Relaxed structures: Ni3Sb

Hydrostatic pressure was applied to Ni3Sb. The atoms and the lattice relaxed at each pressure.

Ni3Sb (P63/mmc), relaxed in MS1 (VASP):
{"group": "P6_3/mmc", "cell": {"a": 5.192, "c": 4.249}, "sites": [["Ni", "6h", 0.1622, 0.3244, 0.25], ["Sb", "2d", "1/3", "2/3", 0.75]]}

Ni3Sb (P63/mmc), at 5 GPa, relaxed in r2SCAN (our DFT code):
{"group": "P6_3/mmc", "cell": {"a": 5.188, "c": 4.203}, "sites": [["Ni", "6h", 0.1624, 0.3247, 0.25], ["Sb", "2d", "1/3", "2/3", 0.75]]}

Ni3Sb (P63/mmc), at 5 GPa, relaxed in PBEsol (our DFT code):
{"group": "P6_3/mmc", "cell": {"a": 5.176, "c": 4.182}, "sites": [["Ni", "6h", 0.1623, 0.3246, 0.25], ["Sb", "2d", "1/3", "2/3", 0.75]]}

Ni3Sb (P63/mmc), at 5 GPa, relaxed in MS1 (VASP):
{"group": "P6_3/mmc", "cell": {"a": 5.15, "c": 4.216}, "sites": [["Ni", "6h", 0.1623, 0.3245, 0.25], ["Sb", "2d", "1/3", "2/3", 0.75]]}

Ni3Sb (P63/mmc), at 10 GPa, relaxed in r2SCAN (our DFT code):
{"group": "P6_3/mmc", "cell": {"a": 5.149, "c": 4.172}, "sites": [["Ni", "6h", 0.1624, 0.3248, 0.25], ["Sb", "2d", "1/3", "2/3", 0.75]]}

Ni3Sb (P63/mmc), at 10 GPa, relaxed in PBEsol (our DFT code):
{"group": "P6_3/mmc", "cell": {"a": 5.137, "c": 4.153}, "sites": [["Ni", "6h", 0.1623, 0.3247, 0.25], ["Sb", "2d", "1/3", "2/3", 0.75]]}

Ni3Sb (P63/mmc), at 10 GPa, relaxed in MS1 (VASP):
{"group": "P6_3/mmc", "cell": {"a": 5.114, "c": 4.184}, "sites": [["Ni", "6h", 0.1623, 0.3247, 0.25], ["Sb", "2d", "1/3", "2/3", 0.75]]}

Ni3Sb (P63/mmc), at 15 GPa, relaxed in r2SCAN (our DFT code):
{"group": "P6_3/mmc", "cell": {"a": 5.114, "c": 4.145}, "sites": [["Ni", "6h", 0.1624, 0.3249, 0.25], ["Sb", "2d", "1/3", "2/3", 0.75]]}

Ni3Sb (P63/mmc), at 15 GPa, relaxed in PBEsol (our DFT code):
{"group": "P6_3/mmc", "cell": {"a": 5.103, "c": 4.127}, "sites": [["Ni", "6h", 0.1624, 0.3247, 0.25], ["Sb", "2d", "1/3", "2/3", 0.75]]}

Ni3Sb (P63/mmc), at 15 GPa, relaxed in MS1 (VASP):
{"group": "P6_3/mmc", "cell": {"a": 5.081, "c": 4.154}, "sites": [["Ni", "6h", 0.1624, 0.3248, 0.25], ["Sb", "2d", "1/3", "2/3", 0.75]]}

Ni3Sb (P63/mmc), at 20 GPa, relaxed in r2SCAN (our DFT code):
{"group": "P6_3/mmc", "cell": {"a": 5.082, "c": 4.12}, "sites": [["Ni", "6h", 0.1625, 0.3249, 0.25], ["Sb", "2d", "1/3", "2/3", 0.75]]}

Ni3Sb (P63/mmc), at 20 GPa, relaxed in PBEsol (our DFT code):
{"group": "P6_3/mmc", "cell": {"a": 5.071, "c": 4.104}, "sites": [["Ni", "6h", 0.1624, 0.3248, 0.25], ["Sb", "2d", "1/3", "2/3", 0.75]]}

Ni3Sb (P63/mmc), at 20 GPa, relaxed in MS1 (VASP):
{"group": "P6_3/mmc", "cell": {"a": 5.051, "c": 4.126}, "sites": [["Ni", "6h", 0.1624, 0.3248, 0.25], ["Sb", "2d", "1/3", "2/3", 0.75]]}
